Computed properties of In2Al2As3Bi (Amm2)

This crystal was modelled from In2Al2As3Sb (Amm2; itself made from InAs by substitution) by replacing Sb by Bi.

Method
Structure relaxed by r2SCAN in our DFT code. Also run on that structure: the hybrid r2SCAN0 (our DFT code).

Computing times, on virtual CPUs of a shared AMD EPYC server
Method | k-points | One run
r2SCAN (our DFT code) | 8×5×5 | 85 s on 1 CPU
r2SCAN+D3(BJ) (our DFT code) | 8×5×5 | 54 s on 1 CPU
mBEEF (VASP) | 8×5×5 | not given
r2SCAN0 (our DFT code) | 5×3×3 | 2.4 min on 2 CPUs
HSE06 (VASP) | 8×6×6 | not given
One run is the wall time to compute the 8-atom cell from scratch, at fixed geometry with those k-points, plus any analysis of its bands, orbitals and charges, which differs between methods. HSE06 (VASP) takes its exact exchange from every second k-point along each axis.

Spin-orbit coupling is left out of the properties listed below, though the crystal holds Bi. For the thermal conductivity, force constants were fitted to randomly displaced supercells, with k-meshes of their own, for the phonons' Boltzmann equation with three-phonon, four-phonon and isotope scattering. The crystal is perfect, ordered and at its 0 K volume, and conduction and scattering by electrons are left out. With r2SCAN or PBEsol, half of about 90 measured crystals came within a fifth and nine in ten within a factor of 2, not counting the softest and most anharmonic, for which no value is given. Where a gap was too narrow for Born charges, long-range dipole forces are left out, which in tests changed a value by up to about 10%. A random alloy can conduct several times less than an ordered one, and tens of times less if its masses differ widely. A learned potential lacks long-range dipole forces, and is typically 10 to 25% from DFT. r2SCAN0 is a global hybrid on r2SCAN. r2SCAN0 typically makes a semiconductor's gap 0.7 eV too wide.

Structure
The crystal is orthorhombic (Amm2). Its primitive cell in extended XYZ format, in Å:
8
Lattice="4.2526 0 0 0 4.2983 6.0644 0 -4.2983 6.0644" pbc="T T T"
Al 0 -2.023 4.48
Al 0 2.023 4.48
As 2.126 -2.156 3.156
As 2.126 2.156 3.156
As 0 0 5.941
In 2.126 0 1.674
In 2.126 0 7.579
Bi 0 0 11.984

Properties
Property | Method and value
Band gap (eV) | r2SCAN gives 0.00, r2SCAN0 gives 0.66
Formation energy (eV/atom) | r2SCAN gives −0.336
Volume per atom (Å³) | r2SCAN gives 27.71
Mean lattice thermal conductivity at 300 K (W/(m K)) | r2SCAN gives 11.0

It has no band gap in r2SCAN. The machine-learned potential PET-OMAD-S disagrees on the mean lattice thermal conductivity at 300 K, giving 5.9 W/(m K). PBEsol in our DFT code disagrees on the formation energy, giving −0.165 eV/atom. The tight-binding model GFN1-xTB has no result, as it failed a test of convergence.

Stability
At 0 K, r2SCAN finds no imaginary vibration at the zone centre.